Computed properties of NiNb2S5 (Cmcm)

The starting structure is that of Ta2NiSe5 (Cmcm), with Se replaced by S and Ta replaced by Nb.

Method
PBE+D3(BJ): plane-wave DFT (GPAW), gave the structure

Computing times, on virtual CPUs of a shared server
Method | k-points | One run
PBE+D3(BJ) (GPAW) | 10×10×2 | 6.7 min on 8 CPUs
One run is the wall time to compute the 16-atom cell from scratch, at fixed geometry with those k-points, plus any analysis of its bands, orbitals and charges, which differs between methods.

The density of states is a broadened average over interpolated bands, and can be 20% or more from the value at the Fermi level itself. The properties listed below are for a state with no moment on Ni. The formation energy's elemental references include the S8 molecule.

Structure
The crystal is orthorhombic (Cmcm). Its primitive cell in fractional coordinates:
a, b, c = 3.352, 6.17, 15.034 Å; α, β, γ = 90°, 90°, 74.24°
S 0.5815 0.837 0.3614
S 0.5815 0.837 0.1386
S 0.4185 0.163 0.6386
S 0.4185 0.163 0.8614
S 0.1398 0.7203 0.5479
S 0.1398 0.7203 0.9521
S 0.8602 0.2797 0.4521
S 0.8602 0.2797 0.0479
S 0.3255 0.349 0.25
S 0.6745 0.651 0.75
Ni 0.7011 0.5977 0.25
Ni 0.2989 0.4023 0.75
Nb 0.2246 0.5508 0.3935
Nb 0.2246 0.5508 0.1065
Nb 0.7754 0.4492 0.6065
Nb 0.7754 0.4492 0.8935

Properties
Property | PBE+D3(BJ)
Formation energy (eV/atom) | −1.006
Volume per atom (Å³) | 18.70
Density of states within 0.4 eV of E_F (states/eV per atom) | 0.28

It has no band gap in PBE+D3(BJ), and the states at the Fermi level are mainly Nb d, Ni d and S p.